Trigonal PbGeCTe from first principles

PbGeCTe was derived from PbSiCTe (R3m; itself made from GaAs by substitution) by replacing Si by Ge.

Method
Our DFT code relaxed the cell in rVV10, with our DFT code's soft PAW datasets, plane waves to 420 eV, Gaussian smearing of 0.1 eV.

Computing times, on virtual CPUs of a shared Intel Xeon (Granite Rapids) server
Method | k-points | One run
rVV10 (our DFT code) | 11×11×11 | 2.5 min on 1 CPU
revTPSS (VASP) | 11×11×11 | not given
One run is the wall time to compute the 4-atom cell from scratch, at fixed geometry with those k-points, plus any analysis of its bands, orbitals and charges, which differs between methods.

A machine-learned potential finds that this structure, once disturbed, distorts and gains at least 31 meV per atom. The density of states is a broadened average over interpolated bands, and can be 20% or more from the value at the Fermi level itself. The orbitals' densities at the program's own Fermi level add up to more than the rVV10 density of states. Two such values in three are over 10% too low, and some by half. The formation energy's elemental references include diamond-cubic C. The Fermi velocity is from interpolated bands, which at times puts it 10 to 20% too low. The geometry comes from the rVV10 functional, which tends to make lattice constants too large, by up to about 3%.

Structure
The crystal is trigonal (R3m). Its primitive cell in fractional coordinates:
a, b, c = 3.97, 3.97, 8.629 Å; α, β, γ = 90°, 103.3°, 120°
C 0.7883 0.3941 0.1824
Ge 0.9387 0.4693 0.408
Te 0.7286 0.8643 0.5929
Pb 0.0444 0.0222 0.0667

Stability
At 0 K, rVV10 finds no imaginary vibration at the zone centre. In rVV10 it is unstable against its elements.

Properties
Property | rVV10
Formation energy (eV/atom) | 0.697
Volume per atom (Å³) | 28.39
Density of states at E_F (states/eV per atom) | 0.16
Highest phonon at Γ (cm⁻¹) | 649
Mean Fermi velocity (10⁵ m/s) | 3.3

It has no band gap in rVV10.